Crystal record: Sn2ZnO3 (P4mm)

The starting structure is that of SnO (P4/nmm), with 1/3 of the Sn replaced by Zn in one ordered arrangement.

Structure relaxed by rev-vdW-DF2 in the program VASP. Also run on that structure: the hybrid HSE06@PBE (GPAW).

Computing times, on virtual CPUs of a shared server
Method | k-points | One run
rev-vdW-DF2 (VASP) | 9×9×3 | not given
HSE06@PBE (GPAW) | 5×5×2 | 9.5 min on 8 CPUs
One run is the wall time to compute the 12-atom cell from scratch, at fixed geometry with those k-points, plus any analysis of its bands, orbitals and charges, which differs between methods.

A machine-learned potential finds that this structure, once disturbed, distorts and gains at least 88 meV per atom. The HSE06@PBE k-mesh misses a band edge, which was reached by a step of 0.26 eV along the rev-vdW-DF2 bands.

The crystal is tetragonal, P4mm (No. 99), with a = 3.873 Å, c = 14.026 Å. Its sites are O 2c (0, 1/2, 0.9874), 2c (0, 1/2, 0.3315), 2c (0, 1/2, 0.6615); Zn 1b (1/2, 1/2, 0.6225), 1b (1/2, 1/2, 0.9489); Sn 1a (0, 0, 0.0665), 1b (1/2, 1/2, 0.2472), 1a (0, 0, 0.4125), 1a (0, 0, 0.7415). Zn has 4 O at 2.01 Å; Sn has 4 O at 2.23 to 2.27 Å.

Band gap (eV): rev-vdW-DF2 gives 1.25, HSE06@PBE gives 1.81
Formation energy (eV/atom): rev-vdW-DF2 gives −1.330
Volume per atom (Å³): rev-vdW-DF2 gives 17.53

In rev-vdW-DF2 the gap is indirect; the valence edge is mainly O p and Sn s. mBJ in the program VASP has no result, as it failed a test of convergence.